Relaxed structures: InAl3O6

In InAl3O6, one Al atom in 12 (site 1 of 3) was replaced by Ga or Ge. All runs used one cell of 40 atoms, in which the atoms and the lattice relaxed.

Ga substituting for Al (site 1 of 3) in InAl3O6 (R3), 1 in 12, relaxed in PBE:
{"group": "R3", "cell": {"a": 10.04, "c": 13.471}, "sites": [["Al", "3a", 0, 0, 0.1448], ["Al", "3a", 0, 0, 0.6526], ["Al", "9b", 0.0002, 0.5, 0.3508], ["Al", "9b", 0.002, 0.5012, 0.6526], ["Al", "9b", 0.1674, 0.3356, 0.4786], ["Ga", "3a", 0, 0, 0.3561], ["In", "3a", 0, 0, 0.8671], ["In", "9b", 0.001, 0.5009, 0.8677], ["O", "9b", 0.01, 0.8395, 0.0766], ["O", "9b", 0.0103, 0.3396, 0.0766], ["O", "9b", 0.0353, 0.1784, 0.5839], ["O", "9b", 0.0365, 0.6793, 0.5846], ["O", "9b", 0.1435, 0.4644, 0.5842], ["O", "9b", 0.1547, 0.672, 0.0783], ["O", "9b", 0.1585, 0.0268, 0.2486], ["O", "9b", 0.1609, 0.1562, 0.7439]]}

Ge substituting for Al (site 1 of 3) in InAl3O6 (R3), 1 in 12, relaxed in PBE:
{"group": "R3", "cell": {"a": 10.087, "c": 13.487}, "sites": [["Al", "3a", 0, 0, 0.142], ["Al", "3a", 0, 0, 0.6521], ["Al", "9b", 0.0009, 0.5, 0.3507], ["Al", "9b", 0.0051, 0.5033, 0.6532], ["Al", "9b", 0.1683, 0.3378, 0.4788], ["Ge", "3a", 0, 0, 0.3555], ["In", "3a", 0, 0, 0.8671], ["In", "9b", 0.0009, 0.5018, 0.8686], ["O", "9b", 0.0085, 0.8403, 0.0764], ["O", "9b", 0.0105, 0.3396, 0.0765], ["O", "9b", 0.0355, 0.1786, 0.5833], ["O", "9b", 0.0379, 0.6797, 0.5849], ["O", "9b", 0.1434, 0.4644, 0.584], ["O", "9b", 0.1462, 0.6727, 0.0784], ["O", "9b", 0.1587, 0.0274, 0.2495], ["O", "9b", 0.1595, 0.1554, 0.7437]]}
